Relaxed structures: SrCO3

In SrCO3, one C atom in 6 was replaced by B, Si or Ge. All runs used one cell of 30 atoms, in which the atoms and the lattice relaxed.

SrCO3 (Ama2), relaxed in r2SCAN:
{"group": "Ama2", "cell": {"a": 8.934, "b": 6.679, "c": 4.701}, "sites": [["C", "4b", 0.25, 0.1457, 0.4098], ["O", "4b", 0.25, 0.1237, 0.1385], ["O", "8c", 0.1233, 0.1588, 0.5402], ["Sr", "4a", 0, 0, 0.9805]]}

B substituting for C in SrCO3 (Ama2), 1 in 6, spin-polarized, relaxed in r2SCAN:
30
Lattice="0 6.7839 -0.0086 0 -3.3834 -7.0075 -8.8877 0 0" pbc="T T T"
O -7.801 0.892 -6.925
O -5.53 0.892 -6.925
O -3.348 -1.271 -6.691
O -1.095 -1.271 -6.691
O -2.222 2.22 -6.446
O -6.666 3.694 -6.259
C -2.222 2.416 -5.171
B -6.666 4.274 -5.051
Sr -8.843 0.08 -4.775
Sr -4.489 0.08 -4.775
O -3.356 2.507 -4.566
O -1.087 2.507 -4.566
O -7.834 4.611 -4.431
O -5.498 4.611 -4.431
O -6.666 1.11 -4.015
O -2.222 -0.208 -3.921
C -2.222 -0.804 -2.792
C -6.666 1.116 -2.729
Sr -4.406 3.41 -2.429
Sr -0.038 3.41 -2.429
O -3.351 5.678 -2.252
O -1.093 5.678 -2.252
O -7.797 1.136 -2.11
O -5.535 1.136 -2.11
O -6.666 4.405 -1.806
O -2.222 2.533 -1.55
C -6.666 4.316 -0.525
C -2.222 2.266 -0.292
Sr -4.443 6.667 -0.151
Sr -0.001 6.667 -0.151

B substituting for C in SrCO3 (Ama2), 1 in 6, spin-polarized, relaxed in PBEsol:
30
Lattice="0 6.7866 0.0009 0 -3.3946 -6.99 -8.8717 0 0" pbc="T T T"
O -7.793 0.929 -6.892
O -5.514 0.929 -6.892
O -3.349 -1.268 -6.705
O -1.087 -1.268 -6.705
O -2.218 2.351 -6.419
O -6.654 3.696 -6.248
C -2.218 2.396 -5.128
B -6.654 4.267 -5.022
Sr -8.825 0.03 -4.773
Sr -4.483 0.03 -4.773
O -3.355 2.41 -4.514
O -1.081 2.41 -4.514
O -7.847 4.579 -4.427
O -5.46 4.579 -4.427
O -2.218 -0.342 -3.967
O -6.654 0.945 -3.976
C -2.218 -0.838 -2.785
C -6.654 1.091 -2.696
Sr -4.409 3.427 -2.437
Sr -0.027 3.427 -2.437
O -3.353 5.695 -2.213
O -1.083 5.695 -2.213
O -7.788 1.181 -2.079
O -5.52 1.181 -2.079
O -6.654 4.379 -1.8
O -2.218 2.668 -1.553
C -6.654 4.338 -0.511
C -2.218 2.317 -0.314
Sr -8.869 6.699 -0.135
Sr -4.438 6.699 -0.135

Si substituting for C in SrCO3 (Ama2), 1 in 6, relaxed in r2SCAN:
30
Lattice="0 6.709 0.2053 0 -3.5699 -7.0032 -9.082 0 0" pbc="T T T"
O -3.408 -1.264 -6.696
O -1.133 -1.264 -6.696
O -7.945 0.783 -6.749
O -5.678 0.783 -6.749
O -6.812 -3.153 -6.371
O -2.271 2.356 -6.26
C -2.271 2.28 -4.977
Sr -4.512 -0.106 -4.666
Sr -0.029 -0.106 -4.666
Si -6.812 3.77 -4.585
O -3.405 2.233 -4.366
O -1.136 2.233 -4.366
O -8.167 4.44 -4.064
O -5.456 4.44 -4.064
O -6.812 2.093 -3.96
O -2.271 -0.637 -3.941
C -6.812 1.321 -2.869
C -2.271 -0.985 -2.71
O -7.938 0.938 -2.427
O -5.685 0.938 -2.427
Sr -4.406 3.255 -2.212
Sr -0.135 3.255 -2.212
O -3.401 5.528 -1.916
O -1.14 5.528 -1.916
O -2.271 1.964 -1.56
O -6.812 3.485 -1.438
C -2.271 2.195 -0.289
C -6.812 4.066 -0.3
Sr -9.055 -0.022 -0.149
Sr -4.568 -0.022 -0.149

Si substituting for C in SrCO3 (Ama2), 1 in 6, relaxed in PBEsol:
30
Lattice="0 6.7122 0.1681 0 -3.5345 -6.946 -9.0603 0 0" pbc="T T T"
O -3.407 -1.242 -6.658
O -1.123 -1.242 -6.658
O -7.933 0.815 -6.693
O -5.658 0.815 -6.693
O -6.795 -3.143 -6.329
O -2.265 2.512 -6.256
C -2.265 2.324 -4.982
Sr -4.492 -0.097 -4.638
Sr -0.038 -0.097 -4.638
Si -6.795 3.796 -4.573
O -3.405 2.221 -4.376
O -1.125 2.221 -4.376
O -8.161 4.472 -4.063
O -5.429 4.472 -4.063
O -2.265 -0.615 -3.904
O -6.795 2.125 -3.93
C -6.795 1.34 -2.847
C -2.265 -0.989 -2.677
O -7.926 0.949 -2.409
O -5.664 0.949 -2.409
Sr -4.404 3.261 -2.232
Sr -0.126 3.261 -2.232
O -3.399 5.516 -1.922
O -1.131 5.516 -1.922
O -2.265 2.054 -1.599
O -6.795 3.506 -1.458
C -2.265 2.214 -0.315
C -6.795 4.07 -0.306
Sr -9.023 -0.03 -0.145
Sr -4.568 -0.03 -0.145

Ge substituting for C in SrCO3 (Ama2), 1 in 6, relaxed in r2SCAN:
30
Lattice="0 7.0109 -0.2511 0 -3.2529 -6.6248 -9.2366 0 0" pbc="T T T"
Sr -9.209 3.761 -6.679
Sr -4.646 3.761 -6.679
O -8.06 1.504 -6.491
O -5.795 1.504 -6.491
O -6.927 -2.092 -6.328
O -2.309 3.923 -5.796
C -2.309 2.897 -5.035
O -3.44 2.387 -4.675
O -1.178 2.387 -4.675
Ge -6.927 -1.874 -4.617
Sr -4.355 0.131 -4.608
Sr -0.264 0.131 -4.608
O -8.525 4.761 -4.338
O -5.33 4.761 -4.338
O -6.927 0.007 -4.214
O -2.309 -0.516 -3.383
C -6.927 0.839 -3.151
O -8.056 1.217 -2.726
O -5.799 1.217 -2.726
Sr -9.23 3.526 -2.355
Sr -4.625 3.526 -2.355
C -2.309 -1.011 -2.2
O -2.309 2.588 -2.006
O -3.431 5.746 -1.865
O -1.187 5.746 -1.865
O -6.927 4.209 -1.695
C -2.309 2.496 -0.733
C -6.927 4.567 -0.459
O -3.445 2.463 -0.111
O -1.173 2.463 -0.111

Ge substituting for C in SrCO3 (Ama2), 1 in 6, relaxed in PBEsol:
30
Lattice="0 7.0278 -0.288 0 -3.2246 -6.5891 -9.2018 0 0" pbc="T T T"
Sr -9.189 3.772 -6.631
Sr -4.613 3.772 -6.631
O -8.039 1.541 -6.488
O -5.764 1.541 -6.488
O -6.901 -2.168 -6.296
O -2.3 3.982 -5.72
C -2.3 2.916 -5.011
O -3.435 2.388 -4.678
O -1.166 2.388 -4.678
Ge -6.901 -1.87 -4.588
Sr -4.333 0.14 -4.6
Sr -0.268 0.14 -4.6
O -6.901 0.034 -4.259
O -8.512 4.813 -4.334
O -5.29 4.813 -4.334
O -2.3 -0.445 -3.343
C -6.901 0.9 -3.215
O -8.034 1.29 -2.803
O -5.769 1.29 -2.803
Sr -9.196 3.563 -2.366
Sr -4.607 3.563 -2.366
C -2.3 -0.977 -2.17
O -2.3 2.695 -2.013
O -3.426 5.782 -1.877
O -1.175 5.782 -1.877
O -6.901 4.178 -1.718
C -2.3 2.507 -0.746
C -6.901 4.567 -0.487
O -3.441 2.426 -0.128
O -1.16 2.426 -0.128
